Relaxed structures: Sc2GaAlO6

In Sc2GaAlO6, every Ga atom was replaced by Y, In or Bi. Each began in the structure of Sc2GaAlO6, and the atoms and the lattice relaxed within its symmetry.

Sc2YAlO6 (P-6m2), unstable to distortion according to a learned potential, relaxed in r2SCAN:
{"group": "P-6m2", "cell": {"a": 3.467, "c": 11.795}, "sites": [["Al", "1a", 0, 0, 0], ["O", "1e", "2/3", "1/3", 0], ["O", "1f", "2/3", "1/3", 0.5], ["O", "2g", 0, 0, 0.1513], ["O", "2h", "1/3", "2/3", 0.3067], ["Sc", "2i", "2/3", "1/3", 0.2252], ["Y", "1d", "1/3", "2/3", 0.5]]}

Sc2InAlO6 (P-6m2), unstable to distortion according to a learned potential, relaxed in r2SCAN:
{"group": "P-6m2", "cell": {"a": 3.387, "c": 11.771}, "sites": [["Al", "1a", 0, 0, 0], ["In", "1d", "1/3", "2/3", 0.5], ["O", "1e", "2/3", "1/3", 0], ["O", "1f", "2/3", "1/3", 0.5], ["O", "2g", 0, 0, 0.1537], ["O", "2h", "1/3", "2/3", 0.3147], ["Sc", "2i", "2/3", "1/3", 0.232]]}

Sc2BiAlO6 (P-6m2), unstable to distortion according to a learned potential, relaxed in r2SCAN:
{"group": "P-6m2", "cell": {"a": 3.548, "c": 11.81}, "sites": [["Al", "1a", 0, 0, 0], ["Bi", "1d", "1/3", "2/3", 0.5], ["O", "1e", "2/3", "1/3", 0], ["O", "1f", "2/3", "1/3", 0.5], ["O", "2g", 0, 0, 0.1492], ["O", "2h", "1/3", "2/3", 0.2981], ["Sc", "2i", "2/3", "1/3", 0.2186]]}

Sc2InAlO6 (P-6m2), held on the lattice of Sc2GaAlO6, relaxed in r2SCAN:
{"group": "P-6m2", "cell": {"a": 3.255, "c": 11.635}, "sites": [["Al", "1a", 0, 0, 0], ["In", "1d", "1/3", "2/3", 0.5], ["O", "1e", "2/3", "1/3", 0], ["O", "1f", "2/3", "1/3", 0.5], ["O", "2g", 0, 0, 0.1538], ["O", "2h", "1/3", "2/3", 0.3169], ["Sc", "2i", "2/3", "1/3", 0.2336]]}
